Relaxed structures: Mg2CdSe2S

In Mg2CdSe2S, every Cd atom was replaced by Zn, Hg or Pb. Each began in the structure of Mg2CdSe2S, and the atoms and the lattice relaxed within its symmetry.

Mg2ZnSe2S (Cmc21), relaxed in r2SCAN (VASP):
{"group": "Cmc2_1", "cell": {"a": 12.316, "b": 7.053, "c": 6.571}, "sites": [["Mg", "8b", 0.1598, 0.1744, 0.4925], ["S", "4a", 0, 0.3467, 0.3689], ["Se", "8b", 0.1598, 0.175, 0.8833], ["Zn", "4a", 0, 0.3484, 0.0104]]}

Mg2PbSe2S (Cmc21), relaxed in PBEsol (GPAW):
{"group": "Cmc2_1", "cell": {"a": 12.775, "b": 8.104, "c": 6.483}, "sites": [["Mg", "8b", 0.1655, 0.3375, 0.4896], ["Pb", "4a", 0, 0.1641, 0.9811], ["S", "4a", 0, 0.2079, 0.4019], ["Se", "8b", 0.1836, 0.3576, 0.8845]]}

Mg2ZnSe2S (Cmc21), held on the lattice of Mg2CdSe2S, relaxed in r2SCAN (VASP):
{"group": "Cmc2_1", "cell": {"a": 12.544, "b": 7.263, "c": 6.805}, "sites": [["Mg", "8b", 0.1596, 0.3252, 0.4942], ["S", "4a", 0, 0.1515, 0.3676], ["Se", "8b", 0.1597, 0.3265, 0.8825], ["Zn", "4a", 0, 0.1521, 0.0101]]}

Mg2ZnSe2S (Cmc21), held on the lattice of Mg2CdSe2S, relaxed in PBEsol (GPAW):
{"group": "Cmc2_1", "cell": {"a": 12.519, "b": 7.233, "c": 6.765}, "sites": [["Mg", "8b", 0.1592, 0.3247, 0.0065], ["S", "4a", 0, 0.1495, 0.1342], ["Se", "8b", 0.1587, 0.3252, 0.616], ["Zn", "4a", 0, 0.1512, 0.4899]]}
